Relaxed structures: Zr2TaFe

Films of Zr2TaFe with (110) faces were cut to different thicknesses. Each has the bulk's composition, and bare surfaces. The in-plane lattice was held at the bulk's, and all atoms relaxed.

Zr2TaFe (P4mm), spin-polarized, relaxed in PBEsol:
{"group": "P4mm", "cell": {"a": 3.095, "c": 7.418}, "sites": [["Fe", "1b", 0.5, 0.5, 0.7674], ["Ta", "1a", 0, 0, 0.586], ["Zr", "1a", 0, 0, 0.9989], ["Zr", "1b", 0.5, 0.5, 0.308]]}

The (110) surface of Zr2TaFe (P4mm), 4.4 Å film, spin-polarized, relaxed in r2SCAN:
8
Lattice="7.5558 0 0 0 4.4406 0 0 0 15.1881" pbc="T T F"
Zr 0.049 2.22 6.487
Zr 5.254 0 6.595
Ta 3.119 2.22 6.605
Fe 1.701 0 6.679
Fe 1.701 2.22 8.509
Ta 3.119 0 8.583
Zr 5.254 2.22 8.593
Zr 0.049 0 8.701

The (110) surface of Zr2TaFe (P4mm), 4.4 Å film, spin-polarized, relaxed in PBEsol:
8
Lattice="7.4181 0 0 0 4.3763 0 0 0 15.1881" pbc="T T F"
Zr 0.064 2.188 6.477
Zr 5.164 0 6.619
Ta 3.045 2.188 6.585
Fe 1.666 0 6.765
Fe 1.666 2.188 8.423
Ta 3.045 0 8.603
Zr 5.164 2.188 8.569
Zr 0.064 0 8.711

The (110) surface of Zr2TaFe (P4mm), 6.6 Å film, spin-polarized, relaxed in r2SCAN:
12
Lattice="7.5558 0 0 0 4.4406 0 0 0 17.3762" pbc="T T F"
Zr 0.096 2.22 6.427
Zr 5.161 0 6.504
Fe 1.751 0 6.61
Ta 3.09 2.22 6.638
Ta 3.194 0 8.688
Zr 7.51 0 8.688
Fe 1.685 2.22 8.688
Zr 5.338 2.22 8.688
Ta 3.09 2.22 10.738
Fe 1.751 0 10.766
Zr 5.161 0 10.872
Zr 0.096 2.22 10.949

The (110) surface of Zr2TaFe (P4mm), 6.6 Å film, spin-polarized, relaxed in PBEsol:
12
Lattice="7.4181 0 0 0 4.3763 0 0 0 17.3762" pbc="T T F"
Zr 0.106 2.188 6.368
Zr 5.105 0 6.586
Fe 1.677 0 6.725
Ta 2.984 2.188 6.67
Ta 3.129 0 8.688
Zr 7.416 0 8.688
Fe 1.646 2.188 8.688
Zr 5.3 2.188 8.688
Fe 1.677 0 10.652
Ta 2.984 2.188 10.706
Zr 5.105 0 10.79
Zr 0.106 2.188 11.009

The (110) surface of Zr2TaFe (P4mm), 8.8 Å film, spin-polarized, relaxed in r2SCAN:
16
Lattice="7.5558 0 0 0 4.4406 0 0 0 19.5643" pbc="T T F"
Zr 0.109 2.22 6.427
Zr 5.137 0 6.459
Fe 1.779 0 6.613
Ta 3.085 2.22 6.64
Zr 7.501 0 8.62
Zr 5.294 2.22 8.612
Ta 3.203 0 8.709
Fe 1.693 2.22 8.656
Fe 1.693 0 10.908
Ta 3.203 2.22 10.856
Zr 7.501 2.22 10.944
Zr 5.294 0 10.952
Ta 3.085 0 12.925
Fe 1.779 2.22 12.951
Zr 0.109 0 13.137
Zr 5.137 2.22 13.105

The (110) surface of Zr2TaFe (P4mm), 8.8 Å film, spin-polarized, relaxed in PBEsol:
16
Lattice="7.4181 0 0 0 4.3763 0 0 0 19.5643" pbc="T T F"
Zr 0.115 2.188 6.412
Zr 5.074 0 6.534
Fe 1.714 0 6.74
Ta 2.992 2.188 6.676
Zr 7.389 0 8.618
Fe 1.663 2.188 8.646
Zr 5.216 2.188 8.642
Ta 3.132 0 8.726
Ta 3.132 2.188 10.838
Fe 1.663 0 10.919
Zr 5.216 0 10.923
Zr 7.389 2.188 10.946
Fe 1.714 2.188 12.825
Ta 2.992 0 12.889
Zr 5.074 2.188 13.03
Zr 0.115 0 13.152

The (110) surface of Zr2TaFe (P4mm), 10.9 Å film, spin-polarized, relaxed in r2SCAN:
20
Lattice="7.5558 0 0 0 4.4406 0 0 0 21.7525" pbc="T T F"
Zr 0.107 2.22 6.432
Zr 5.153 0 6.47
Fe 1.776 0 6.587
Ta 3.097 2.22 6.596
Zr 7.512 0 8.618
Fe 1.731 2.22 8.626
Zr 5.258 2.22 8.611
Ta 3.172 0 8.696
Fe 1.733 0 10.876
Zr 5.239 0 10.876
Ta 3.153 2.22 10.876
Zr 7.544 2.22 10.876
Ta 3.172 0 13.057
Zr 7.512 0 13.135
Fe 1.731 2.22 13.127
Zr 5.258 2.22 13.142
Fe 1.776 0 15.166
Ta 3.097 2.22 15.156
Zr 5.153 0 15.282
Zr 0.107 2.22 15.32

The (110) surface of Zr2TaFe (P4mm), 10.9 Å film, spin-polarized, relaxed in PBEsol:
20
Lattice="7.4181 0 0 0 4.3763 0 0 0 21.7525" pbc="T T F"
Zr 0.124 2.188 6.427
Zr 5.075 0 6.536
Fe 1.717 0 6.736
Ta 3.005 2.188 6.652
Zr 7.392 0 8.633
Fe 1.684 2.188 8.644
Zr 5.185 2.188 8.631
Ta 3.106 0 8.735
Fe 1.685 0 10.876
Zr 5.17 0 10.876
Ta 3.101 2.188 10.876
Zr 7.414 2.188 10.876
Ta 3.106 0 13.017
Zr 7.392 0 13.119
Fe 1.684 2.188 13.109
Zr 5.185 2.188 13.121
Fe 1.717 0 15.016
Ta 3.005 2.188 15.1
Zr 5.075 0 15.217
Zr 0.124 2.188 15.325
